Relaxed structures: V

Films of V were cut with (0001), (10-10), (11-20) or (10-11) faces. Each has the bulk's composition, and bare surfaces. The in-plane lattice was held at the bulk's, and all atoms relaxed.

The (0001) surface of V (Im-3m), 10.6 Å film, relaxed in r2SCAN (doubtful):
13
Lattice="4.2192 0 0 -2.1096 3.654 0 0 0 22.771" pbc="T T F"
V 0 2.436 6.577
V 2.11 1.218 7.262
V 0 0 7.92
V 0 2.436 8.845
V 2.11 1.218 9.706
V 0 0 10.535
V 0 2.436 11.386
V 2.11 1.218 12.236
V 0 0 13.065
V 0 2.436 13.926
V 2.11 1.218 14.851
V 0 0 15.509
V 0 2.436 16.194

The (0001) surface of V (Im-3m), 10.6 Å film, relaxed in PBEsol:
13
Lattice="4.1865 0 0 -2.0932 3.6256 0 0 0 22.771" pbc="T T F"
V 0 2.417 6.595
V 2.093 1.209 7.277
V 0 0 7.947
V 0 2.417 8.86
V 2.093 1.209 9.709
V 0 0 10.539
V 0 2.417 11.386
V 2.093 1.209 12.232
V 0 0 13.062
V 0 2.417 13.911
V 2.093 1.209 14.824
V 0 0 15.494
V 0 2.417 16.176

The (10-10) surface of V (Im-3m), 11.1 Å film, relaxed in r2SCAN (doubtful):
9
Lattice="4.2192 0 0 0 2.5836 0 0 0 22.8945" pbc="T T F"
V 2.11 0.633 6.821
V 0 1.595 7.871
V 2.11 2.468 9.005
V 0 0.788 10.28
V 2.11 1.722 11.447
V 0 0.073 12.615
V 2.11 0.977 13.89
V 0 1.85 15.024
V 2.11 0.228 16.074

The (10-10) surface of V (Im-3m), 11.1 Å film, relaxed in PBEsol:
9
Lattice="4.1865 0 0 0 2.5611 0 0 0 22.8945" pbc="T T F"
V 2.093 0.661 6.842
V 0 1.606 7.887
V 2.093 2.467 9.024
V 0 0.792 10.28
V 2.093 1.707 11.447
V 0 0.062 12.615
V 2.093 0.948 13.871
V 0 1.809 15.007
V 2.093 0.193 16.052

The (11-20) surface of V (Im-3m), 10.7 Å film, relaxed in r2SCAN:
5
Lattice="2.5836 0 0 -0.8612 2.4359 0 0 0 21.5689" pbc="T T F"
V 0.861 1.218 6.712
V 0 0 8.689
V 0.861 1.218 10.784
V 0 0 12.88
V 0.861 1.218 14.857

The (11-20) surface of V (Im-3m), 10.7 Å film, relaxed in PBEsol:
5
Lattice="2.5611 0 0 -0.8537 2.4171 0 0 0 21.5689" pbc="T T F"
V 0.854 1.209 6.728
V 0 0 8.704
V 0.854 1.209 10.784
V 0 0 12.865
V 0.854 1.209 14.841

The (10-11) surface of V (Im-3m), 10.2 Å film, relaxed in r2SCAN:
5
Lattice="2.5831 0.0268 0 -0.8877 2.4259 0 0 0 21.1612" pbc="T T F"
V 1.084 1.568 6.506
V 0.236 0.342 8.484
V 1.084 1.568 10.581
V 0.236 0.342 12.677
V 1.084 1.568 14.655

The (10-11) surface of V (Im-3m), 10.2 Å film, relaxed in PBEsol:
5
Lattice="2.5628 0.0263 0 -0.881 2.4067 0 0 0 21.1612" pbc="T T F"
V 1.075 1.556 6.525
V 0.234 0.339 8.5
V 1.075 1.556 10.581
V 0.234 0.339 12.661
V 1.075 1.555 14.636
